Relaxed structures: GaAlAsSb

In GaAlAsSb, a fraction x of the Sb atoms was replaced by P. Every composition used one cell of 12 atoms with 3 of these sites, and the atoms and the lattice relaxed.

GaAlAsSb (P3m1), relaxed in WC (GPAW):
{"group": "P3m1", "cell": {"a": 4.159, "c": 6.867}, "sites": [["Al", "1a", 0, 0, 0.5157], ["As", "1b", "1/3", "2/3", 0.6233], ["Ga", "1b", "1/3", "2/3", 0.9842], ["Sb", "1a", 0, 0, 0.127]]}

GaAlAsSb (P3m1), relaxed in r2SCAN+D3(BJ) (VASP):
{"group": "P3m1", "cell": {"a": 4.143, "c": 6.851}, "sites": [["Al", "1a", 0, 0, 0.4836], ["As", "1b", "1/3", "2/3", 0.376], ["Ga", "1b", "1/3", "2/3", 0.017], ["Sb", "1a", 0, 0, 0.8731]]}

Ga3Al3As3Sb2P (P31m), relaxed in PBEsol (VASP):
{"group": "P31m", "cell": {"a": 7.06, "c": 6.713}, "sites": [["Al", "1a", 0, 0, 0.518], ["Al", "2b", "1/3", "2/3", 0.4777], ["As", "3c", 0, 0.6752, 0.3754], ["Ga", "3c", 0, 0.6928, 0.0086], ["P", "1a", 0, 0, 0.8766], ["Sb", "2b", "1/3", "2/3", 0.8738]]}

Ga3Al3As3Sb2P (P31m), relaxed in WC (GPAW):
{"group": "P31m", "cell": {"a": 7.072, "c": 6.725}, "sites": [["Al", "1a", 0, 0, 0.4827], ["Al", "2b", "1/3", "2/3", 0.5216], ["As", "3c", 0, 0.3251, 0.6236], ["Ga", "3c", 0, 0.309, 0.9916], ["P", "1a", 0, 0, 0.1252], ["Sb", "2b", "1/3", "2/3", 0.1269]]}

Ga3Al3As3Sb2P (P31m), relaxed in r2SCAN+D3(BJ) (VASP):
{"group": "P31m", "cell": {"a": 7.036, "c": 6.7}, "sites": [["Al", "1a", 0, 0, 0.4829], ["Al", "2b", "1/3", "2/3", 0.5223], ["As", "3c", 0, 0.325, 0.6242], ["Ga", "3c", 0, 0.3075, 0.9909], ["P", "1a", 0, 0, 0.1241], ["Sb", "2b", "1/3", "2/3", 0.1268]]}

Ga3Al3As3Sb2P (P31m), relaxed in LDA (CP2K):
{"group": "P31m", "cell": {"a": 7.002, "c": 6.66}, "sites": [["Al", "1a", 0, 0, 0.5169], ["Al", "2b", "1/3", "2/3", 0.4787], ["As", "3c", 0, 0.6748, 0.3757], ["Ga", "3c", 0, 0.6921, 0.0083], ["P", "1a", 0, 0, 0.8761], ["Sb", "2b", "1/3", "2/3", 0.8735]]}

Ga3Al3As3SbP2 (P31m), relaxed in PBEsol (VASP):
{"group": "P31m", "cell": {"a": 6.922, "c": 6.579}, "sites": [["Al", "1a", 0, 0, 0.529], ["Al", "2b", "1/3", "2/3", 0.487], ["As", "3c", 0, 0.3418, 0.6255], ["Ga", "3c", 0, 0.3604, 0.9991], ["P", "2b", "1/3", "2/3", 0.1236], ["Sb", "1a", 0, 0, 0.1268]]}

GaAlAsP (P3m1), relaxed in r2SCAN (VASP):
{"group": "P3m1", "cell": {"a": 3.924, "c": 6.467}, "sites": [["Al", "1a", 0, 0, 0.5069], ["As", "1c", "2/3", "1/3", 0.3741], ["Ga", "1c", "2/3", "1/3", 0.9941], ["P", "1a", 0, 0, 0.8746]]}

GaAlAsP (P3m1), relaxed in PBEsol (VASP):
{"group": "P3m1", "cell": {"a": 3.92, "c": 6.462}, "sites": [["Al", "1a", 0, 0, 0.4925], ["As", "1c", "2/3", "1/3", 0.6268], ["Ga", "1c", "2/3", "1/3", 0.0065], ["P", "1a", 0, 0, 0.1245]]}

GaAlAsP (P3m1), relaxed in WC (GPAW):
{"group": "P3m1", "cell": {"a": 3.936, "c": 6.479}, "sites": [["Al", "1a", 0, 0, 0.4929], ["As", "1b", "1/3", "2/3", 0.6254], ["Ga", "1b", "1/3", "2/3", 0.0058], ["P", "1a", 0, 0, 0.126]]}

GaAlAsP (P3m1), relaxed in r2SCAN+D3(BJ) (VASP):
{"group": "P3m1", "cell": {"a": 3.907, "c": 6.439}, "sites": [["Al", "1a", 0, 0, 0.5072], ["As", "1b", "1/3", "2/3", 0.374], ["Ga", "1b", "1/3", "2/3", 0.9938], ["P", "1a", 0, 0, 0.8748]]}

GaAlAsP (P3m1), relaxed in LDA (CP2K):
{"group": "P3m1", "cell": {"a": 3.89, "c": 6.417}, "sites": [["Al", "1a", 0, 0, 0.4931], ["As", "1c", "2/3", "1/3", 0.626], ["Ga", "1c", "2/3", "1/3", 0.006], ["P", "1a", 0, 0, 0.1252]]}
